Relaxed structures: La6IrSn2

Films of La6IrSn2 with (10-10) faces were cut to different thicknesses. Each has the bulk's composition, and bare surfaces. Indices refer to the conventional cell of the ordered crystal (P-62m). The in-plane lattice was held at the bulk's, and all atoms relaxed.

La6IrSn2 (P-62m), relaxed in PBEsol:
{"group": "P-62m", "cell": {"a": 8.484, "c": 4.308}, "sites": [["Ir", "1a", 0, 0, 0], ["La", "3f", 0, 0.4075, 0], ["La", "3g", 0, 0.7619, 0.5], ["Sn", "2d", "1/3", "2/3", 0.5]]}

The (10-10) surface of La6IrSn2 (P-62m), 7.3 Å film, relaxed in r2SCAN:
9
Lattice="8.5215 0 0 0 4.5171 0 0 0 18.9874" pbc="T T F"
La 6.437 0 6.435
Sn 8.462 2.259 7.182
La 3.234 2.259 7.578
La 0.843 0 9.494
Ir 3.786 0 9.494
La 5.973 2.259 9.494
La 3.234 2.259 11.41
Sn 8.462 2.259 11.806
La 6.437 0 12.552

The (10-10) surface of La6IrSn2 (P-62m), 7.3 Å film, relaxed in PBEsol:
9
Lattice="8.484 0 0 0 4.3084 0 0 0 18.9874" pbc="T T F"
La 6.287 0 6.544
Sn 8.463 2.154 7.151
La 3.257 2.154 7.603
La 0.795 0 9.494
Ir 3.801 0 9.494
La 6.052 2.154 9.494
La 3.257 2.154 11.384
Sn 8.463 2.154 11.837
La 6.287 0 12.443

The (10-10) surface of La6IrSn2 (P-62m), 14.7 Å film, relaxed in r2SCAN:
18
Lattice="8.5215 0 0 0 4.5171 0 0 0 26.3348" pbc="T T F"
La 6.325 0 6.43
La 3.187 2.259 7.322
Sn 8.38 2.259 7.326
Ir 4.365 0 8.664
La 0.929 0 9.503
La 6.037 2.259 9.555
La 3.148 2.259 11.099
Sn 8.494 2.259 11.963
La 6.004 0 12.596
La 1.743 0 13.739
Sn 4.234 2.259 14.371
La 7.409 2.259 15.236
La 5.189 0 16.832
La 1.776 2.259 16.78
Ir 0.104 0 17.671
Sn 4.119 2.259 19.009
La 7.448 2.259 19.013
La 2.064 0 19.905

The (10-10) surface of La6IrSn2 (P-62m), 14.7 Å film, relaxed in PBEsol:
18
Lattice="8.484 0 0 0 4.3084 0 0 0 26.3348" pbc="T T F"
La 6.166 0 6.53
Sn 8.307 2.154 7.325
La 3.111 2.154 7.487
Ir 4.352 0 8.848
La 0.861 0 9.552
La 6.111 2.154 9.65
La 3.202 2.154 11.132
Sn 0.042 2.154 11.997
La 6.027 0 12.565
La 1.785 0 13.769
Sn 4.284 2.154 14.338
La 7.444 2.154 15.203
La 1.869 2.154 16.685
La 5.103 0 16.783
Ir 0.11 0 17.486
La 7.353 2.154 18.848
Sn 4.065 2.154 19.009
La 1.924 0 19.805

The (10-10) surface of La6IrSn2 (P-62m), 22.0 Å film, relaxed in r2SCAN:
27
Lattice="8.5215 0 0 0 4.5171 0 0 0 33.6821" pbc="T T F"
La 6.322 0 6.411
La 3.168 2.259 7.298
Sn 8.367 2.259 7.316
Ir 4.358 0 8.629
La 0.917 0 9.489
La 6.023 2.259 9.552
La 3.169 2.259 11.071
Sn 8.502 2.259 11.937
La 6.023 0 12.616
La 1.742 0 13.799
Sn 4.249 2.259 14.358
La 7.533 2.259 15.17
Ir 0.163 0 16.841
La 4.891 0 16.841
La 2.021 2.259 16.841
La 7.533 2.259 18.513
Sn 4.249 2.259 19.324
La 1.742 0 19.883
La 6.023 0 21.066
Sn 8.502 2.259 21.745
La 3.169 2.259 22.611
La 6.023 2.259 24.13
La 0.917 0 24.193
Ir 4.358 0 25.053
La 3.168 2.259 26.384
Sn 8.367 2.259 26.367
La 6.322 0 27.271

The (10-10) surface of La6IrSn2 (P-62m), 22.0 Å film, relaxed in PBEsol:
27
Lattice="8.484 0 0 0 4.3084 0 0 0 33.6821" pbc="T T F"
La 6.162 0 6.514
Sn 8.287 2.154 7.341
La 3.088 2.154 7.462
Ir 4.323 0 8.814
La 0.864 0 9.551
La 6.064 2.154 9.653
La 3.188 2.154 11.148
Sn 0.026 2.154 11.975
La 6.017 0 12.593
La 1.753 0 13.858
Sn 4.265 2.154 14.372
La 7.504 2.154 15.129
Ir 0.126 0 16.841
La 5.01 0 16.841
La 2.074 2.154 16.841
La 7.504 2.154 18.553
Sn 4.265 2.154 19.31
La 1.753 0 19.824
La 6.017 0 21.09
Sn 0.026 2.154 21.707
La 3.188 2.154 22.534
La 6.064 2.154 24.029
La 0.864 0 24.131
Ir 4.323 0 24.868
La 3.088 2.154 26.22
Sn 8.287 2.154 26.341
La 6.162 0 27.168
